Monoclinic La2PtSi from first principles

La2PtSi was built from Ca2PtSi (P21/m) by replacing Ca by La.

Method
Structure relaxed by PBEsol in a DFT program. Relaxed separately: the machine-learned potential PET-OMAD-S and r2SCAN.

Computing times, on virtual CPUs of a shared AMD EPYC server
Method | k-points | One run
PBEsol | 7×9×5 | 1.7 min on 1 CPU
r2SCAN | 7×9×5 | 78 s on 1 CPU
PET-OMAD-S | n/a | under 1 s on 1 CPU
One run is the wall time to compute the 8-atom cell from scratch, at fixed geometry with those k-points, plus any analysis of its bands, orbitals and charges, which differs between methods.

The density of states is a broadened average over interpolated bands, and can be 20% or more from the value at the Fermi level itself.

Structure
The crystal is monoclinic (P21/m). Its primitive cell in extended XYZ format, in Å:
8
Lattice="5.7031 0 0.0002 0 4.3147 0 -1.8909 0 8.056" pbc="T T T"
Si 3.238 3.236 2.292
Si 0.575 1.079 5.764
La 0.411 3.236 3.405
La 3.401 1.079 4.651
La 2.377 3.236 7.445
La 1.435 1.079 0.611
Pt -0.532 3.236 6.336
Pt 4.344 1.079 1.72

Stability
At 0 K, PBEsol finds no imaginary vibration at the zone centre.

Properties
Property | Method and value
Formation energy (eV/atom) | PBEsol gives −0.903, PET-OMAD-S gives −1.003, r2SCAN gives −1.006
Volume per atom (Å³) | PBEsol gives 24.78, PET-OMAD-S gives 25.02, r2SCAN gives 26.10
Bulk modulus (GPa) | PBEsol gives 78, PET-OMAD-S gives 76, r2SCAN gives 69
Density of states within 0.4 eV of E_F (states/eV per atom) | PBEsol gives 0.83, r2SCAN gives 0.71
Shear modulus (GPa) | PBEsol gives 19, PET-OMAD-S gives 16, r2SCAN gives 22
Debye temperature from elasticity (K) | PBEsol gives 173, PET-OMAD-S gives 160, r2SCAN gives 189

It has no band gap in PBEsol. The hybrid HSE06 in a DFT program has no result, as it relaxes the crystal to another structure.